Relaxed structures: HfO2

Films of HfO2 with (001) faces were cut to different thicknesses. Each has the bulk's composition, and bare surfaces. The in-plane lattice was held at the bulk's, and all atoms relaxed.

HfO2 (P21/c), relaxed in PBEsol (GPAW):
{"group": "P2_1/c", "cell": {"a": 5.104, "b": 5.188, "c": 5.265, "beta": 99.63}, "sites": [["Hf", "4e", 0.2776, 0.0425, 0.2073], ["O", "4e", 0.0727, 0.16, 0.8387], ["O", "4e", 0.4468, 0.7415, 0.9818]]}

The (001) surface of HfO2 (P21/c), 5.2 Å film, relaxed in PBEsol (GPAW):
12
Lattice="5.1041 0 0 0 5.1883 0 0 0 17.9718" pbc="T T F"
O 0.514 1.694 6.752
O 3.067 4.288 6.752
Hf 1.756 0.42 7.605
Hf 4.308 3.015 7.605
O 3.234 1.516 8.404
O 0.682 4.11 8.404
O 1.085 1.079 9.568
O 3.637 3.673 9.568
Hf 2.563 2.174 10.367
Hf 0.011 4.768 10.367
O 3.805 0.9 11.219
O 1.253 3.495 11.219

The (001) surface of HfO2 (P21/c), 7.8 Å film, relaxed in PBEsol (GPAW):
18
Lattice="5.1041 0 0 0 5.1883 0 0 0 20.5578" pbc="T T F"
O 0.479 1.595 6.683
O 3.031 4.189 6.683
Hf 1.716 0.325 7.55
Hf 4.268 2.919 7.55
O 3.19 1.424 8.381
O 0.638 4.018 8.381
O 0.931 1.105 9.427
O 3.482 3.699 9.427
Hf 2.381 2.198 10.279
Hf 4.932 4.792 10.279
O 3.83 1.105 11.131
O 1.278 3.699 11.131
O 1.571 1.424 12.177
O 4.123 4.018 12.177
Hf 3.045 0.325 13.008
Hf 0.493 2.919 13.008
O 4.282 1.595 13.875
O 1.73 4.189 13.875

The (001) surface of HfO2 (P21/c), 10.3 Å film, relaxed in PBEsol (GPAW):
24
Lattice="5.1041 0 0 0 5.1883 0 0 0 23.1439" pbc="T T F"
O 3.196 4.112 6.596
O 0.861 1.577 6.897
Hf 4.428 2.841 7.505
Hf 2.052 0.199 7.725
O 0.582 4.132 8.265
O 3.626 1.296 8.636
O 3.31 3.817 9.18
O 1.3 0.97 9.618
Hf 4.787 4.961 10.072
Hf 2.524 2.351 10.431
O 0.924 3.58 10.875
O 4.079 1.27 11.356
O 3.676 3.918 11.788
O 1.727 1.609 12.269
Hf 0.127 2.837 12.713
Hf 2.967 0.227 13.072
O 1.35 4.219 13.526
O 4.444 1.371 13.964
O 4.128 3.892 14.508
O 2.068 1.057 14.879
Hf 0.598 4.989 15.419
Hf 3.327 2.347 15.639
O 1.79 3.611 16.247
O 4.559 1.076 16.547
